K2TiTaO6 (Fm-3m)

K2TiTaO6 was derived from K2HfTaO6 (Fm-3m) by replacing Hf by Ti.

How was it computed?
We optimised the atoms and lattice with plane-wave r2SCAN in our DFT code, keeping the symmetry. For comparison we relaxed it with the hybrid HSE06 (our DFT code).

Computing times, on virtual CPUs of a shared AMD EPYC server
Method | k-points | One run
r2SCAN (our DFT code) | 7×7×7 | 18 s on 1 CPU
SCAN+rVV10 (VASP) | 7×7×7 | not given
MS2 (VASP) | 7×7×7 | not given
HSE06 (our DFT code) | 7×7×7 | 24 s on 6 CPUs
One run is the wall time to compute the 10-atom cell from scratch, at fixed geometry with those k-points, plus any analysis of its bands, orbitals and charges, which differs between methods.

The resistivity is only the part that phonons cause in a perfect, ordered crystal, by the Boltzmann equation with harmonic phonons and no thermal expansion. In tests, half of 74 compounds measured 1.1 to 2 times r2SCAN's value, or 1.2 to 2.1 times PBEsol's, in part from their defects. A quarter measured more, carbides often several times as much, and a few about a third less than was computed. Oxides are less sure: in IrO₂, both functionals give only about a quarter of a clean crystal's value. Spin-orbit coupling is left out, and can matter with Ta: in tests with Ta, W, Re, Ir and Pt, leaving it out put the resistivity 4 to 36% low. HSE06 tends to make a metal's bands too wide and its moments too large, so a GGA is often nearer to measurement.

Where are the atoms?
The crystal is cubic (Fm-3m). Its primitive cell in POSCAR format:
K2TiTaO6
1.0
0 3.9599 3.9599
3.9599 0 3.9599
3.9599 3.9599 0
O K Ti Ta
6 2 1 1
Direct
0.7512 0.2488 0.2488
0.2488 0.7512 0.7512
0.2488 0.7512 0.2488
0.7512 0.2488 0.7512
0.2488 0.2488 0.7512
0.7512 0.7512 0.2488
0.25 0.25 0.25
0.75 0.75 0.75
0 0 0
0.5 0.5 0.5

What does the calculation predict?
Formation energy (eV/atom): r2SCAN gives −2.686, HSE06 gives −2.440
Volume per atom (Å³): r2SCAN gives 12.42, HSE06 gives 12.35
Resistivity from phonons at 300 K (mean over directions), in μΩ cm: r2SCAN gives 52.6
Bulk modulus (GPa): HSE06 gives 185

It has no band gap in r2SCAN, and the states at the Fermi level are mainly O p. It has none in HSE06 either.

What is known of its stability?
At 0 K, r2SCAN finds no imaginary vibration in a supercell of 80 atoms, though HSE06 finds it unstable, with imaginary vibration at the zone centre (down to 47i cm⁻¹).